Relaxed structures: InGa3Sb4

In InGa3Sb4, one In atom in 4 was replaced by Al or Cd. All runs used one cell of 32 atoms, in which the atoms and the lattice relaxed.

InGa3Sb4 (P3m1), relaxed in SG4 (VASP):
{"group": "P3m1", "cell": {"a": 4.378, "c": 14.404}, "sites": [["Ga", "1a", 0, 0, 0.7504], ["Ga", "1c", "2/3", "1/3", 0.5074], ["Ga", "1c", "2/3", "1/3", 0.9936], ["In", "1a", 0, 0, 0.2473], ["Sb", "1a", 0, 0, 0.0523], ["Sb", "1a", 0, 0, 0.5661], ["Sb", "1c", "2/3", "1/3", 0.3239], ["Sb", "1c", "2/3", "1/3", 0.8092]]}

InGa3Sb4 (P3m1), relaxed in HSE06 (VASP):
{"group": "P3m1", "cell": {"a": 4.393, "c": 14.516}, "sites": [["Ga", "1a", 0, 0, 0.7498], ["Ga", "1c", "2/3", "1/3", 0.5058], ["Ga", "1c", "2/3", "1/3", 0.9938], ["In", "1a", 0, 0, 0.2486], ["Sb", "1a", 0, 0, 0.0538], ["Sb", "1a", 0, 0, 0.5658], ["Sb", "1c", "2/3", "1/3", 0.3228], ["Sb", "1c", "2/3", "1/3", 0.8098]]}

InGa3Sb4 (P3m1), relaxed in PBEsol0 (VASP):
{"group": "P3m1", "cell": {"a": 4.342, "c": 14.332}, "sites": [["Ga", "1a", 0, 0, 0.7498], ["Ga", "1b", "1/3", "2/3", 0.5063], ["Ga", "1b", "1/3", "2/3", 0.994], ["In", "1a", 0, 0, 0.2481], ["Sb", "1a", 0, 0, 0.0535], ["Sb", "1a", 0, 0, 0.5657], ["Sb", "1b", "1/3", "2/3", 0.3231], ["Sb", "1b", "1/3", "2/3", 0.8097]]}

InGa3Sb4 (P3m1), relaxed in LDA (SIESTA):
{"group": "P3m1", "cell": {"a": 4.364, "c": 14.364}, "sites": [["Ga", "1a", 0, 0, 0.7504], ["Ga", "1c", "2/3", "1/3", 0.507], ["Ga", "1c", "2/3", "1/3", 0.9938], ["In", "1a", 0, 0, 0.2474], ["Sb", "1a", 0, 0, 0.0528], ["Sb", "1a", 0, 0, 0.566], ["Sb", "1c", "2/3", "1/3", 0.3234], ["Sb", "1c", "2/3", "1/3", 0.8095]]}

Al substituting for In in InGa3Sb4 (P3m1), 1 in 4, relaxed in r2SCAN (VASP):
{"group": "P3m1", "cell": {"a": 8.761, "c": 14.464}, "sites": [["Al", "1c", "2/3", "1/3", 0.2504], ["Ga", "1a", 0, 0, 0.5076], ["Ga", "1a", 0, 0, 0.9931], ["Ga", "1c", "2/3", "1/3", 0.7496], ["Ga", "3d", 0.1673, 0.3346, 0.7496], ["Ga", "3d", 0.5008, 0.0015, 0.5038], ["Ga", "3d", 0.5012, 0.0023, 0.9956], ["In", "3d", 0.1665, 0.3331, 0.2484], ["Sb", "1a", 0, 0, 0.3246], ["Sb", "1a", 0, 0, 0.8086], ["Sb", "1c", "2/3", "1/3", 0.0623], ["Sb", "1c", "2/3", "1/3", 0.5658], ["Sb", "3d", 0.1665, 0.333, 0.0534], ["Sb", "3d", 0.1675, 0.3349, 0.5649], ["Sb", "3d", 0.5005, 0.0011, 0.8109], ["Sb", "3d", 0.5057, 0.0115, 0.3197]]}

Al substituting for In in InGa3Sb4 (P3m1), 1 in 4, relaxed in PBEsol (VASP):
{"group": "P3m1", "cell": {"a": 8.741, "c": 14.38}, "sites": [["Al", "1c", "2/3", "1/3", 0.2496], ["Ga", "1a", 0, 0, 0.5081], ["Ga", "1a", 0, 0, 0.9929], ["Ga", "1c", "2/3", "1/3", 0.7501], ["Ga", "3d", 0.1673, 0.3346, 0.7501], ["Ga", "3d", 0.5008, 0.0015, 0.5045], ["Ga", "3d", 0.5012, 0.0024, 0.9958], ["In", "3d", 0.1667, 0.3333, 0.2478], ["Sb", "1a", 0, 0, 0.3246], ["Sb", "1a", 0, 0, 0.8081], ["Sb", "1c", "2/3", "1/3", 0.0614], ["Sb", "1c", "2/3", "1/3", 0.5658], ["Sb", "3d", 0.1664, 0.3329, 0.0528], ["Sb", "3d", 0.1675, 0.335, 0.5649], ["Sb", "3d", 0.5005, 0.0011, 0.8108], ["Sb", "3d", 0.5055, 0.0111, 0.3199]]}

Al substituting for In in InGa3Sb4 (P3m1), 1 in 4, relaxed in SG4 (VASP):
{"group": "P3m1", "cell": {"a": 8.727, "c": 14.331}, "sites": [["Al", "1c", "2/3", "1/3", 0.2497], ["Ga", "1a", 0, 0, 0.5094], ["Ga", "1a", 0, 0, 0.9924], ["Ga", "1c", "2/3", "1/3", 0.7502], ["Ga", "3d", 0.1675, 0.3349, 0.7504], ["Ga", "3d", 0.5008, 0.0016, 0.5047], ["Ga", "3d", 0.5013, 0.0026, 0.9958], ["In", "3d", 0.1664, 0.3328, 0.2476], ["Sb", "1a", 0, 0, 0.3255], ["Sb", "1a", 0, 0, 0.8075], ["Sb", "1c", "2/3", "1/3", 0.0615], ["Sb", "1c", "2/3", "1/3", 0.5658], ["Sb", "3d", 0.1664, 0.3327, 0.0522], ["Sb", "3d", 0.1677, 0.3354, 0.565], ["Sb", "3d", 0.5006, 0.0012, 0.8106], ["Sb", "3d", 0.5056, 0.0113, 0.32]]}

Al substituting for In in InGa3Sb4 (P3m1), 1 in 4, relaxed in HSE06 (VASP):
{"group": "P3m1", "cell": {"a": 8.774, "c": 14.48}, "sites": [["Al", "1c", "2/3", "1/3", 0.2504], ["Ga", "1a", 0, 0, 0.5068], ["Ga", "1a", 0, 0, 0.9932], ["Ga", "1c", "2/3", "1/3", 0.7499], ["Ga", "3d", 0.1672, 0.3345, 0.7498], ["Ga", "3d", 0.5008, 0.0016, 0.5037], ["Ga", "3d", 0.5012, 0.0024, 0.996], ["In", "3d", 0.1666, 0.3333, 0.2485], ["Sb", "1a", 0, 0, 0.3236], ["Sb", "1a", 0, 0, 0.8087], ["Sb", "1c", "2/3", "1/3", 0.0624], ["Sb", "1c", "2/3", "1/3", 0.5657], ["Sb", "3d", 0.1664, 0.3329, 0.0537], ["Sb", "3d", 0.1674, 0.3347, 0.5647], ["Sb", "3d", 0.5005, 0.0011, 0.8111], ["Sb", "3d", 0.5057, 0.0113, 0.3193]]}

Al substituting for In in InGa3Sb4 (P3m1), 1 in 4, relaxed in PBEsol0 (VASP):
{"group": "P3m1", "cell": {"a": 8.656, "c": 14.268}, "sites": [["Al", "1c", "2/3", "1/3", 0.2501], ["Ga", "1a", 0, 0, 0.5074], ["Ga", "1a", 0, 0, 0.9931], ["Ga", "1c", "2/3", "1/3", 0.7499], ["Ga", "3d", 0.1673, 0.3346, 0.7499], ["Ga", "3d", 0.5007, 0.0014, 0.504], ["Ga", "3d", 0.5011, 0.0022, 0.9959], ["In", "3d", 0.1666, 0.3333, 0.2483], ["Sb", "1a", 0, 0, 0.324], ["Sb", "1a", 0, 0, 0.8085], ["Sb", "1c", "2/3", "1/3", 0.0617], ["Sb", "1c", "2/3", "1/3", 0.5657], ["Sb", "3d", 0.1664, 0.3329, 0.0535], ["Sb", "3d", 0.1674, 0.3348, 0.5647], ["Sb", "3d", 0.5005, 0.001, 0.8109], ["Sb", "3d", 0.5054, 0.0108, 0.3196]]}

Al substituting for In in InGa3Sb4 (P3m1), 1 in 4, relaxed in LDA (SIESTA):
{"group": "P3m1", "cell": {"a": 8.69, "c": 14.32}, "sites": [["Al", "1c", "2/3", "1/3", 0.2496], ["Ga", "1a", 0, 0, 0.5076], ["Ga", "1a", 0, 0, 0.9933], ["Ga", "1c", "2/3", "1/3", 0.7498], ["Ga", "3d", 0.1673, 0.3346, 0.7499], ["Ga", "3d", 0.5007, 0.0014, 0.504], ["Ga", "3d", 0.5012, 0.0024, 0.996], ["In", "3d", 0.1668, 0.3336, 0.2481], ["Sb", "1a", 0, 0, 0.3241], ["Sb", "1a", 0, 0, 0.8086], ["Sb", "1c", "2/3", "1/3", 0.0618], ["Sb", "1c", "2/3", "1/3", 0.5657], ["Sb", "3d", 0.1665, 0.333, 0.0533], ["Sb", "3d", 0.1675, 0.3349, 0.5648], ["Sb", "3d", 0.5005, 0.0011, 0.811], ["Sb", "3d", 0.5057, 0.0115, 0.3196]]}

Cd substituting for In in InGa3Sb4 (P3m1), 1 in 4, relaxed in r2SCAN (VASP):
{"group": "P3m1", "cell": {"a": 8.747, "c": 14.599}, "sites": [["Cd", "1c", "2/3", "1/3", 0.2399], ["Ga", "1a", 0, 0, 0.504], ["Ga", "1a", 0, 0, 0.9955], ["Ga", "1c", "2/3", "1/3", 0.7497], ["Ga", "3d", 0.0012, 0.5006, 0.5062], ["Ga", "3d", 0.1661, 0.3323, 0.7494], ["Ga", "3d", 0.5007, 0.0014, 0.9922], ["In", "3d", 0.1695, 0.3391, 0.2486], ["Sb", "1a", 0, 0, 0.3222], ["Sb", "1a", 0, 0, 0.812], ["Sb", "1c", "2/3", "1/3", 0.0518], ["Sb", "1c", "2/3", "1/3", 0.567], ["Sb", "3d", 0.001, 0.5005, 0.8096], ["Sb", "3d", 0.1661, 0.3321, 0.5668], ["Sb", "3d", 0.1675, 0.3349, 0.0544], ["Sb", "3d", 0.504, 0.008, 0.3257]]}

Cd substituting for In in InGa3Sb4 (P3m1), 1 in 4, relaxed in PBEsol (VASP):
{"group": "P3m1", "cell": {"a": 8.714, "c": 14.533}, "sites": [["Cd", "1c", "2/3", "1/3", 0.2393], ["Ga", "1a", 0, 0, 0.5037], ["Ga", "1a", 0, 0, 0.9963], ["Ga", "1c", "2/3", "1/3", 0.75], ["Ga", "3d", 0.0012, 0.5006, 0.5063], ["Ga", "3d", 0.166, 0.3319, 0.7495], ["Ga", "3d", 0.5006, 0.0013, 0.9924], ["In", "3d", 0.1699, 0.3398, 0.2483], ["Sb", "1a", 0, 0, 0.3217], ["Sb", "1a", 0, 0, 0.8125], ["Sb", "1c", "2/3", "1/3", 0.0519], ["Sb", "1c", "2/3", "1/3", 0.5671], ["Sb", "3d", 0.0011, 0.5005, 0.8096], ["Sb", "3d", 0.166, 0.3319, 0.5666], ["Sb", "3d", 0.1676, 0.3351, 0.0544], ["Sb", "3d", 0.5047, 0.0093, 0.3255]]}

Cd substituting for In in InGa3Sb4 (P3m1), 1 in 4, relaxed in SG4 (VASP):
{"group": "P3m1", "cell": {"a": 8.693, "c": 14.502}, "sites": [["Cd", "1c", "2/3", "1/3", 0.2378], ["Ga", "1a", 0, 0, 0.5034], ["Ga", "1a", 0, 0, 0.9965], ["Ga", "1c", "2/3", "1/3", 0.7503], ["Ga", "3d", 0.0012, 0.5006, 0.5069], ["Ga", "3d", 0.1658, 0.3316, 0.7495], ["Ga", "3d", 0.5004, 0.0007, 0.992], ["In", "3d", 0.1704, 0.3408, 0.2485], ["Sb", "1a", 0, 0, 0.3215], ["Sb", "1a", 0, 0, 0.8127], ["Sb", "1c", "2/3", "1/3", 0.0505], ["Sb", "1c", "2/3", "1/3", 0.5674], ["Sb", "3d", 0.0013, 0.5007, 0.8093], ["Sb", "3d", 0.1658, 0.3316, 0.5667], ["Sb", "3d", 0.1677, 0.3353, 0.0544], ["Sb", "3d", 0.5053, 0.0106, 0.3261]]}

Cd substituting for In in InGa3Sb4 (P3m1), 1 in 4, relaxed in HSE06 (VASP):
{"group": "P3m1", "cell": {"a": 8.743, "c": 14.604}, "sites": [["Cd", "1c", "2/3", "1/3", 0.2398], ["Ga", "1a", 0, 0, 0.5044], ["Ga", "1a", 0, 0, 0.9957], ["Ga", "1c", "2/3", "1/3", 0.7499], ["Ga", "3d", 0.0012, 0.5006, 0.5062], ["Ga", "3d", 0.1662, 0.3323, 0.7497], ["Ga", "3d", 0.5008, 0.0015, 0.9924], ["In", "3d", 0.1694, 0.3389, 0.2483], ["Sb", "1a", 0, 0, 0.3223], ["Sb", "1a", 0, 0, 0.8119], ["Sb", "1c", "2/3", "1/3", 0.0516], ["Sb", "1c", "2/3", "1/3", 0.5669], ["Sb", "3d", 0.001, 0.5005, 0.8095], ["Sb", "3d", 0.1661, 0.3323, 0.5667], ["Sb", "3d", 0.1675, 0.335, 0.0544], ["Sb", "3d", 0.5037, 0.0074, 0.3255]]}

Cd substituting for In in InGa3Sb4 (P3m1), 1 in 4, relaxed in LDA (SIESTA):
{"group": "P3m1", "cell": {"a": 8.67, "c": 14.451}, "sites": [["Cd", "1c", "2/3", "1/3", 0.2396], ["Ga", "1a", 0, 0, 0.504], ["Ga", "1a", 0, 0, 0.9963], ["Ga", "1c", "2/3", "1/3", 0.7499], ["Ga", "3d", 0.0012, 0.5006, 0.5063], ["Ga", "3d", 0.166, 0.332, 0.7497], ["Ga", "3d", 0.5007, 0.0014, 0.9925], ["In", "3d", 0.1697, 0.3393, 0.2481], ["Sb", "1a", 0, 0, 0.3217], ["Sb", "1a", 0, 0, 0.8125], ["Sb", "1c", "2/3", "1/3", 0.0523], ["Sb", "1c", "2/3", "1/3", 0.5669], ["Sb", "3d", 0.001, 0.5005, 0.8097], ["Sb", "3d", 0.166, 0.3321, 0.5667], ["Sb", "3d", 0.1675, 0.3351, 0.0544], ["Sb", "3d", 0.5046, 0.0091, 0.3252]]}
